Relaxed structures: Zn2SSe

In Zn2SSe, every Zn atom was replaced by Mg or Cd. Each began in the structure of Zn2SSe, and the atoms and the lattice relaxed within its symmetry.

Mg2SSe (P3m1), relaxed in PBE (VASP):
{"group": "P3m1", "cell": {"a": 4.149, "c": 6.679}, "sites": [["Mg", "1a", 0, 0, 0.51], ["Mg", "1c", "2/3", "1/3", 0.9855], ["S", "1a", 0, 0, 0.8793], ["Se", "1c", "2/3", "1/3", 0.3751]]}
